Relaxed structures: Sn2TiO4

In Sn2TiO4, one Sn atom in 8 was replaced by Ca or Sc. All runs used one cell of 28 atoms, in which the atoms and the lattice relaxed.

Ca substituting for Sn in Sn2TiO4 (P42/mbc), 1 in 8, relaxed in PBEsol (Quantum ESPRESSO):
28
Lattice="0 0 5.9522 8.9156 -0.0258 0 -0.0268 7.8505 0" pbc="T T T"
Ca 1.549 0.928 0
O 3.785 1.077 0
Sn 5.841 2.799 0
O 8.043 2.873 0
O 0.836 4.877 0
Sn 3.008 5.117 0
Sn 7.451 6.673 0
O 5.284 6.801 0
O 2.843 6.699 1.389
Ti 4.489 0.051 1.487
O 5.943 1.309 1.493
O 1.339 2.506 1.532
Ti 0.016 3.838 1.461
O 7.495 5.241 1.49
O 3.527 0.881 2.976
Sn 7.395 0.964 2.976
Sn 2.795 2.969 2.976
O 7.875 3.072 2.976
O 1.017 4.743 2.976
Sn 6.053 4.865 2.976
Sn 1.459 6.823 2.976
O 5.383 6.97 2.976
O 1.339 2.506 4.421
Ti 4.489 0.051 4.466
O 5.943 1.309 4.459
Ti 0.016 3.838 4.491
O 7.495 5.241 4.462
O 2.843 6.699 4.563

Sc substituting for Sn in Sn2TiO4 (P42/mbc), 1 in 8, spin-polarized, relaxed in PBEsol (Quantum ESPRESSO):
28
Lattice="0 0 5.9219 7.8746 0.0238 0 0.0254 8.8265 0" pbc="T T T"
O 2.909 0.937 0
Sc 1.089 1.823 0
Sn 5.011 2.945 0
O 7.169 3.225 0
O 0.877 5.406 0
Sn 2.975 5.905 0
Sn 6.91 7.374 0
O 4.818 7.85 0
O 6.579 5.876 1.444
O 5.196 1.457 1.477
O 1.399 2.988 1.501
Ti 0.022 4.418 1.509
O 2.636 7.361 1.5
Ti 3.9 8.821 1.486
O 2.853 0.83 2.961
Sn 6.668 1.421 2.961
Sn 2.927 3.001 2.961
O 6.84 3.609 2.961
O 1.056 5.239 2.961
Sn 5.075 5.866 2.961
Sn 1.122 7.399 2.961
O 4.989 8.037 2.961
O 5.196 1.457 4.445
O 1.399 2.988 4.421
Ti 0.022 4.418 4.413
O 2.636 7.361 4.422
Ti 3.9 8.821 4.436
O 6.579 5.876 4.478
